Relaxed structures: C6H2B2Cl2O4

In C6H2B2Cl2O4, every O atom was replaced by S or Se. Each began in the structure of C6H2B2Cl2O4, and the atoms and the lattice relaxed within its symmetry.

C6H2B2Cl2O4 (P-1), relaxed in rVV10 (VASP):
{"group": "P-1", "cell": {"a": 4.358, "b": 6.698, "c": 7.41, "alpha": 107.12, "beta": 103.57, "gamma": 92.05}, "sites": [["B", "2i", 0.4556, 0.7059, 0.7514], ["C", "2i", 0.1226, 0.3253, 0.0296], ["C", "2i", 0.1507, 0.7114, 0.123], ["C", "2i", 0.2657, 0.5273, 0.1471], ["Cl", "2i", 0.1724, 0.8168, 0.6135], ["H", "2i", 0.262, 0.8675, 0.2133], ["O", "2i", 0.2982, 0.1762, 0.0911], ["O", "2i", 0.4673, 0.49, 0.7132]]}

C6H2B2Cl2S4 (P-1), relaxed in rVV10 (VASP):
{"group": "P-1", "cell": {"a": 5.127, "b": 7.104, "c": 8.272, "alpha": 104.79, "beta": 103.69, "gamma": 99.05}, "sites": [["B", "2i", 0.4251, 0.6748, 0.7513], ["C", "2i", 0.1033, 0.6947, 0.1216], ["C", "2i", 0.133, 0.3468, 0.0193], ["C", "2i", 0.2371, 0.5413, 0.1405], ["Cl", "2i", 0.1641, 0.7638, 0.6336], ["H", "2i", 0.1813, 0.8442, 0.2151], ["S", "2i", 0.3141, 0.1632, 0.0541], ["S", "2i", 0.4619, 0.42, 0.6877]]}

C6H2B2Cl2S4 (P-1), relaxed in r2SCAN+D4 (our DFT code):
{"group": "P-1", "cell": {"a": 5.152, "b": 7.188, "c": 8.43, "alpha": 103.55, "beta": 104.03, "gamma": 98.73}, "sites": [["B", "2i", 0.4297, 0.6744, 0.7549], ["C", "2i", 0.0982, 0.6882, 0.1173], ["C", "2i", 0.1336, 0.3499, 0.0205], ["C", "2i", 0.2323, 0.5379, 0.1375], ["Cl", "2i", 0.1671, 0.7602, 0.6393], ["H", "2i", 0.1728, 0.8327, 0.2073], ["S", "2i", 0.316, 0.1703, 0.0557], ["S", "2i", 0.473, 0.4273, 0.6941]]}

C6H2B2Cl2Se4 (P-1), relaxed in rVV10 (VASP):
{"group": "P-1", "cell": {"a": 4.091, "b": 7.335, "c": 10.175, "alpha": 82.76, "beta": 86.24, "gamma": 80.71}, "sites": [["B", "2i", 0.2459, 0.7264, 0.303], ["C", "2i", 0.0446, 0.4907, 0.1361], ["C", "2i", 0.074, 0.6549, 0.9129], ["C", "2i", 0.1168, 0.6461, 0.0491], ["Cl", "2i", 0.3391, 0.8374, 0.4357], ["H", "2i", 0.1319, 0.7745, 0.8457], ["Se", "2i", 0.1119, 0.4804, 0.3232], ["Se", "2i", 0.2624, 0.848, 0.1216]]}

C6H2B2Cl2Se4 (P-1), relaxed in r2SCAN+D4 (our DFT code):
{"group": "P-1", "cell": {"a": 4.125, "b": 7.323, "c": 10.419, "alpha": 83.19, "beta": 87.84, "gamma": 81.6}, "sites": [["B", "2i", 0.2464, 0.7233, 0.2967], ["C", "2i", 0.0414, 0.4911, 0.1326], ["C", "2i", 0.0785, 0.6531, 0.9172], ["C", "2i", 0.1188, 0.6447, 0.0497], ["Cl", "2i", 0.3426, 0.8312, 0.4278], ["H", "2i", 0.1401, 0.7713, 0.8532], ["Se", "2i", 0.1027, 0.4827, 0.313], ["Se", "2i", 0.2687, 0.8418, 0.1221]]}
